Relaxed structures: La3TiAl2O9

Biaxial strain was applied to La3TiAl2O9 in the (11-20) plane. Positive strain is tensile. Indices refer to the conventional cell of the ordered crystal (P-3m1). On the cubic axes of the simpler crystal in which Al and Ti aren't told apart, (11-20) is of the type {110}. The atoms and the rest of the lattice relaxed, so that the only stress is the imposed one.

La3TiAl2O9 (P-3m1), spin-polarized, relaxed in r2SCAN (VASP):
{"group": "P-3m1", "cell": {"a": 5.431, "c": 6.645}, "sites": [["Al", "2d", "1/3", "2/3", 0.8392], ["La", "1a", 0, 0, 0], ["La", "2d", "1/3", "2/3", 0.3322], ["O", "3e", 0, 0.5, 0], ["O", "6i", 0.1716, 0.3432, 0.6734], ["Ti", "1b", 0, 0, 0.5]]}

La3TiAl2O9 (P-3m1), spin-polarized, relaxed in PBEsol (VASP):
{"group": "P-3m1", "cell": {"a": 5.402, "c": 6.618}, "sites": [["Al", "2d", "1/3", "2/3", 0.8392], ["La", "1a", 0, 0, 0], ["La", "2d", "1/3", "2/3", 0.3321], ["O", "3e", 0, 0.5, 0], ["O", "6i", 0.1709, 0.3418, 0.6725], ["Ti", "1b", 0, 0, 0.5]]}

La3TiAl2O9 (P-3m1), -3% biaxial strain in the (11-20) plane, spin-polarized, relaxed in PBEsol (VASP):
{"group": "C2/m", "cell": {"a": 9.076, "b": 5.555, "c": 6.419, "beta": 90.0}, "sites": [["Al", "4i", 0.1657, 0.5, 0.1605], ["La", "2a", 0, 0, 0], ["La", "4i", 0.1654, 0.5, 0.6651], ["O", "2b", 0, 0.5, 0], ["O", "4e", 0.25, 0.25, 0], ["O", "4i", 0.1716, 0, 0.6727], ["O", "8j", 0.0832, 0.2602, 0.3303], ["Ti", "2c", 0, 0, 0.5]]}

La3TiAl2O9 (P-3m1), -1.5% biaxial strain in the (11-20) plane, spin-polarized, relaxed in r2SCAN (VASP):
{"group": "C2/m", "cell": {"a": 9.264, "b": 5.51, "c": 6.548, "beta": 90.0}, "sites": [["Al", "4i", 0.1653, 0.5, 0.1603], ["La", "2a", 0, 0, 0], ["La", "4i", 0.1693, 0.5, 0.667], ["O", "2b", 0, 0.5, 0], ["O", "4e", 0.25, 0.25, 0], ["O", "4i", 0.1716, 0, 0.676], ["O", "8j", 0.0834, 0.2598, 0.3266], ["Ti", "2c", 0, 0, 0.5]]}

La3TiAl2O9 (P-3m1), -1.5% biaxial strain in the (11-20) plane, spin-polarized, relaxed in PBEsol (VASP):
{"group": "C2/m", "cell": {"a": 9.216, "b": 5.486, "c": 6.519, "beta": 90.0}, "sites": [["Al", "4i", 0.1661, 0.5, 0.1606], ["La", "2a", 0, 0, 0], ["La", "4i", 0.1659, 0.5, 0.6659], ["O", "2b", 0, 0.5, 0], ["O", "4e", 0.25, 0.25, 0], ["O", "4i", 0.1713, 0, 0.6725], ["O", "8j", 0.084, 0.259, 0.3293], ["Ti", "2c", 0, 0, 0.5]]}

La3TiAl2O9 (P-3m1), +1.5% biaxial strain in the (11-20) plane, spin-polarized, relaxed in r2SCAN (VASP):
{"group": "C2/m", "cell": {"a": 9.546, "b": 5.345, "c": 6.747, "beta": 90.0}, "sites": [["Al", "4i", 0.1672, 0.5, 0.1611], ["La", "2a", 0, 0, 0], ["La", "4i", 0.1656, 0.5, 0.6715], ["O", "2b", 0, 0.5, 0], ["O", "4e", 0.25, 0.25, 0], ["O", "4i", 0.1732, 0, 0.6739], ["O", "8j", 0.0852, 0.2542, 0.3228], ["Ti", "2c", 0, 0, 0.5]]}

La3TiAl2O9 (P-3m1), +1.5% biaxial strain in the (11-20) plane, spin-polarized, relaxed in PBEsol (VASP):
{"group": "C2/m", "cell": {"a": 9.497, "b": 5.328, "c": 6.717, "beta": 90.0}, "sites": [["Al", "4i", 0.1674, 0.5, 0.1611], ["La", "2a", 0, 0, 0], ["La", "4i", 0.1671, 0.5, 0.6701], ["O", "2b", 0, 0.5, 0], ["O", "4e", 0.25, 0.25, 0], ["O", "4i", 0.1701, 0, 0.6732], ["O", "8j", 0.0868, 0.254, 0.3262], ["Ti", "2c", 0, 0, 0.5]]}

La3TiAl2O9 (P-3m1), +3% biaxial strain in the (11-20) plane, spin-polarized, relaxed in r2SCAN (VASP):
{"group": "C2/m", "cell": {"a": 9.687, "b": 5.302, "c": 6.847, "beta": 90.0}, "sites": [["Al", "4i", 0.168, 0.5, 0.1618], ["La", "2a", 0, 0, 0], ["La", "4i", 0.1664, 0.5, 0.6738], ["O", "2b", 0, 0.5, 0], ["O", "4e", 0.25, 0.25, 0], ["O", "4i", 0.1713, 0, 0.6762], ["O", "8j", 0.0867, 0.2536, 0.323], ["Ti", "2c", 0, 0, 0.5]]}

La3TiAl2O9 (P-3m1), +3% biaxial strain in the (11-20) plane, spin-polarized, relaxed in PBEsol (VASP):
{"group": "C2/m", "cell": {"a": 9.637, "b": 5.275, "c": 6.816, "beta": 90.0}, "sites": [["Al", "4i", 0.1681, 0.5, 0.1616], ["La", "2a", 0, 0, 0], ["La", "4i", 0.1677, 0.5, 0.6725], ["O", "2b", 0, 0.5, 0], ["O", "4e", 0.25, 0.25, 0], ["O", "4i", 0.1683, 0, 0.6755], ["O", "8j", 0.0884, 0.2527, 0.326], ["Ti", "2c", 0, 0, 0.5]]}

La3TiAl2O9 (P-3m1), +3% biaxial strain in the (11-20) plane, other dimensions held, spin-polarized, relaxed in r2SCAN (VASP):
{"group": "C2/m", "cell": {"a": 9.687, "b": 5.43, "c": 6.847, "beta": 90.0}, "sites": [["Al", "4i", 0.1666, 0.5, 0.1627], ["La", "2a", 0, 0, 0], ["La", "4i", 0.1651, 0.5, 0.6749], ["O", "2b", 0, 0.5, 0], ["O", "4e", 0.25, 0.25, 0], ["O", "4i", 0.175, 0, 0.6719], ["O", "8j", 0.0829, 0.2536, 0.3209], ["Ti", "2c", 0, 0, 0.5]]}

La3TiAl2O9 (P-3m1), +3% biaxial strain in the (11-20) plane, other dimensions held, spin-polarized, relaxed in PBEsol (VASP):
{"group": "C2/m", "cell": {"a": 9.637, "b": 5.402, "c": 6.816, "beta": 90.0}, "sites": [["Al", "4i", 0.1677, 0.5, 0.1622], ["La", "2a", 0, 0, 0], ["La", "4i", 0.1678, 0.5, 0.6723], ["O", "2b", 0, 0.5, 0], ["O", "4e", 0.25, 0.25, 0], ["O", "4i", 0.1687, 0, 0.675], ["O", "8j", 0.0878, 0.2533, 0.3266], ["Ti", "2c", 0, 0, 0.5]]}
